Relaxed structures: Cd3ZnSe2Te2

In Cd3ZnSe2Te2, every Cd atom was replaced by Mg or Hg. Each began in the structure of Cd3ZnSe2Te2, and the atoms and the lattice relaxed within its symmetry.

Cd3ZnSe2Te2 (R3m), relaxed in rVV10 (VASP):
{"group": "R3m", "cell": {"a": 4.467, "c": 43.849}, "sites": [["Cd", "3a", 0, 0, 0.2501], ["Cd", "3a", 0, 0, 0.503], ["Cd", "3a", 0, 0, 0.9979], ["Se", "3a", 0, 0, 0.3116], ["Se", "3a", 0, 0, 0.5641], ["Te", "3a", 0, 0, 0.0634], ["Te", "3a", 0, 0, 0.8105], ["Zn", "3a", 0, 0, 0.7493]]}

Cd3ZnSe2Te2 (R3m), relaxed in optPBE-vdW (VASP):
{"group": "R3m", "cell": {"a": 4.472, "c": 43.883}, "sites": [["Cd", "3a", 0, 0, 0.2501], ["Cd", "3a", 0, 0, 0.5029], ["Cd", "3a", 0, 0, 0.9979], ["Se", "3a", 0, 0, 0.3116], ["Se", "3a", 0, 0, 0.5641], ["Te", "3a", 0, 0, 0.0634], ["Te", "3a", 0, 0, 0.8106], ["Zn", "3a", 0, 0, 0.7494]]}

Cd3ZnSe2Te2 (R3m), relaxed in PBEsol0 (our DFT code):
{"group": "R3m", "cell": {"a": 4.357, "c": 42.775}, "sites": [["Cd", "3a", 0, 0, 0.0023], ["Cd", "3a", 0, 0, 0.4969], ["Cd", "3a", 0, 0, 0.7499], ["Se", "3a", 0, 0, 0.4358], ["Se", "3a", 0, 0, 0.6885], ["Te", "3a", 0, 0, 0.1893], ["Te", "3a", 0, 0, 0.9367], ["Zn", "3a", 0, 0, 0.2506]]}

Cd3ZnSe2Te2 (R3m), relaxed in LDA (CP2K):
{"group": "R3m", "cell": {"a": 4.339, "c": 42.589}, "sites": [["Cd", "3a", 0, 0, 0.0022], ["Cd", "3a", 0, 0, 0.4969], ["Cd", "3a", 0, 0, 0.7499], ["Se", "3a", 0, 0, 0.4358], ["Se", "3a", 0, 0, 0.6884], ["Te", "3a", 0, 0, 0.1896], ["Te", "3a", 0, 0, 0.9365], ["Zn", "3a", 0, 0, 0.2508]]}

Mg3ZnSe2Te2 (R3m), relaxed in r2SCAN+SOC (our DFT code):
{"group": "R3m", "cell": {"a": 4.326, "c": 42.44}, "sites": [["Mg", "3a", 0, 0, 0.2502], ["Mg", "3a", 0, 0, 0.5044], ["Mg", "3a", 0, 0, 0.9959], ["Se", "3a", 0, 0, 0.3109], ["Se", "3a", 0, 0, 0.5651], ["Te", "3a", 0, 0, 0.062], ["Te", "3a", 0, 0, 0.812], ["Zn", "3a", 0, 0, 0.7496]]}

Mg3ZnSe2Te2 (R3m), relaxed in PBEsol0 (our DFT code):
{"group": "R3m", "cell": {"a": 4.295, "c": 42.137}, "sites": [["Mg", "3a", 0, 0, 0.2502], ["Mg", "3a", 0, 0, 0.5043], ["Mg", "3a", 0, 0, 0.996], ["Se", "3a", 0, 0, 0.311], ["Se", "3a", 0, 0, 0.5651], ["Te", "3a", 0, 0, 0.0621], ["Te", "3a", 0, 0, 0.8118], ["Zn", "3a", 0, 0, 0.7495]]}

Hg3ZnSe2Te2 (R3m), relaxed in r2SCAN (our DFT code):
{"group": "R3m", "cell": {"a": 4.428, "c": 43.453}, "sites": [["Hg", "3a", 0, 0, 0.25], ["Hg", "3a", 0, 0, 0.5027], ["Hg", "3a", 0, 0, 0.9986], ["Se", "3a", 0, 0, 0.3116], ["Se", "3a", 0, 0, 0.5636], ["Te", "3a", 0, 0, 0.064], ["Te", "3a", 0, 0, 0.8102], ["Zn", "3a", 0, 0, 0.7493]]}

Hg3ZnSe2Te2 (R3m), relaxed in rVV10 (VASP):
{"group": "R3m", "cell": {"a": 4.506, "c": 44.272}, "sites": [["Hg", "3a", 0, 0, 0.0012], ["Hg", "3a", 0, 0, 0.4974], ["Hg", "3a", 0, 0, 0.75], ["Se", "3a", 0, 0, 0.4364], ["Se", "3a", 0, 0, 0.6883], ["Te", "3a", 0, 0, 0.1901], ["Te", "3a", 0, 0, 0.9358], ["Zn", "3a", 0, 0, 0.2507]]}

Hg3ZnSe2Te2 (R3m), relaxed in optPBE-vdW (VASP):
{"group": "R3m", "cell": {"a": 4.508, "c": 44.246}, "sites": [["Hg", "3a", 0, 0, 0.0013], ["Hg", "3a", 0, 0, 0.4975], ["Hg", "3a", 0, 0, 0.75], ["Se", "3a", 0, 0, 0.4365], ["Se", "3a", 0, 0, 0.6883], ["Te", "3a", 0, 0, 0.1899], ["Te", "3a", 0, 0, 0.9359], ["Zn", "3a", 0, 0, 0.2506]]}

Hg3ZnSe2Te2 (R3m), relaxed in r2SCAN+SOC (our DFT code):
{"group": "R3m", "cell": {"a": 4.417, "c": 43.326}, "sites": [["Hg", "3a", 0, 0, 0.0016], ["Hg", "3a", 0, 0, 0.4972], ["Hg", "3a", 0, 0, 0.75], ["Se", "3a", 0, 0, 0.4363], ["Se", "3a", 0, 0, 0.6884], ["Te", "3a", 0, 0, 0.1896], ["Te", "3a", 0, 0, 0.9362], ["Zn", "3a", 0, 0, 0.2507]]}

Hg3ZnSe2Te2 (R3m), relaxed in PBEsol0 (our DFT code):
{"group": "R3m", "cell": {"a": 4.372, "c": 42.774}, "sites": [["Hg", "3a", 0, 0, 0.0015], ["Hg", "3a", 0, 0, 0.4975], ["Hg", "3a", 0, 0, 0.7501], ["Se", "3a", 0, 0, 0.4362], ["Se", "3a", 0, 0, 0.6884], ["Te", "3a", 0, 0, 0.1894], ["Te", "3a", 0, 0, 0.9363], ["Zn", "3a", 0, 0, 0.2506]]}

Hg3ZnSe2Te2 (R3m), relaxed in HSE06 (our DFT code):
{"group": "R3m", "cell": {"a": 4.432, "c": 43.45}, "sites": [["Hg", "3a", 0, 0, 0.25], ["Hg", "3a", 0, 0, 0.5027], ["Hg", "3a", 0, 0, 0.9984], ["Se", "3a", 0, 0, 0.3116], ["Se", "3a", 0, 0, 0.5637], ["Te", "3a", 0, 0, 0.0637], ["Te", "3a", 0, 0, 0.8106], ["Zn", "3a", 0, 0, 0.7494]]}

Hg3ZnSe2Te2 (R3m), relaxed in LDA (CP2K):
{"group": "R3m", "cell": {"a": 4.36, "c": 42.785}, "sites": [["Hg", "3a", 0, 0, 0.25], ["Hg", "3a", 0, 0, 0.5029], ["Hg", "3a", 0, 0, 0.9984], ["Se", "3a", 0, 0, 0.3116], ["Se", "3a", 0, 0, 0.5639], ["Te", "3a", 0, 0, 0.0639], ["Te", "3a", 0, 0, 0.8102], ["Zn", "3a", 0, 0, 0.7492]]}

Mg3ZnSe2Te2 (R3m), held on the lattice of Cd3ZnSe2Te2, relaxed in r2SCAN (our DFT code):
{"group": "R3m", "cell": {"a": 4.407, "c": 43.271}, "sites": [["Mg", "3a", 0, 0, 0.0039], ["Mg", "3a", 0, 0, 0.4959], ["Mg", "3a", 0, 0, 0.7498], ["Se", "3a", 0, 0, 0.4352], ["Se", "3a", 0, 0, 0.6892], ["Te", "3a", 0, 0, 0.188], ["Te", "3a", 0, 0, 0.9377], ["Zn", "3a", 0, 0, 0.2502]]}

Mg3ZnSe2Te2 (R3m), held on the lattice of Cd3ZnSe2Te2, relaxed in PBEsol (our DFT code):
{"group": "R3m", "cell": {"a": 4.368, "c": 42.874}, "sites": [["Mg", "3a", 0, 0, 0.2502], ["Mg", "3a", 0, 0, 0.504], ["Mg", "3a", 0, 0, 0.9962], ["Se", "3a", 0, 0, 0.311], ["Se", "3a", 0, 0, 0.5649], ["Te", "3a", 0, 0, 0.0624], ["Te", "3a", 0, 0, 0.8116], ["Zn", "3a", 0, 0, 0.7496]]}

Mg3ZnSe2Te2 (R3m), held on the lattice of Cd3ZnSe2Te2, relaxed in r2SCAN+SOC (our DFT code):
{"group": "R3m", "cell": {"a": 4.406, "c": 43.268}, "sites": [["Mg", "3a", 0, 0, 0.004], ["Mg", "3a", 0, 0, 0.4959], ["Mg", "3a", 0, 0, 0.7498], ["Se", "3a", 0, 0, 0.4352], ["Se", "3a", 0, 0, 0.6892], ["Te", "3a", 0, 0, 0.188], ["Te", "3a", 0, 0, 0.9378], ["Zn", "3a", 0, 0, 0.2502]]}

Mg3ZnSe2Te2 (R3m), held on the lattice of Cd3ZnSe2Te2, relaxed in PBEsol0 (our DFT code):
{"group": "R3m", "cell": {"a": 4.357, "c": 42.777}, "sites": [["Mg", "3a", 0, 0, 0.0039], ["Mg", "3a", 0, 0, 0.4959], ["Mg", "3a", 0, 0, 0.7498], ["Se", "3a", 0, 0, 0.4351], ["Se", "3a", 0, 0, 0.6891], ["Te", "3a", 0, 0, 0.1882], ["Te", "3a", 0, 0, 0.9377], ["Zn", "3a", 0, 0, 0.2503]]}

Mg3ZnSe2Te2 (R3m), held on the lattice of Cd3ZnSe2Te2, relaxed in HSE06 (our DFT code):
{"group": "R3m", "cell": {"a": 4.417, "c": 43.361}, "sites": [["Mg", "3a", 0, 0, 0.004], ["Mg", "3a", 0, 0, 0.4958], ["Mg", "3a", 0, 0, 0.7498], ["Se", "3a", 0, 0, 0.4352], ["Se", "3a", 0, 0, 0.6892], ["Te", "3a", 0, 0, 0.1877], ["Te", "3a", 0, 0, 0.9379], ["Zn", "3a", 0, 0, 0.2502]]}
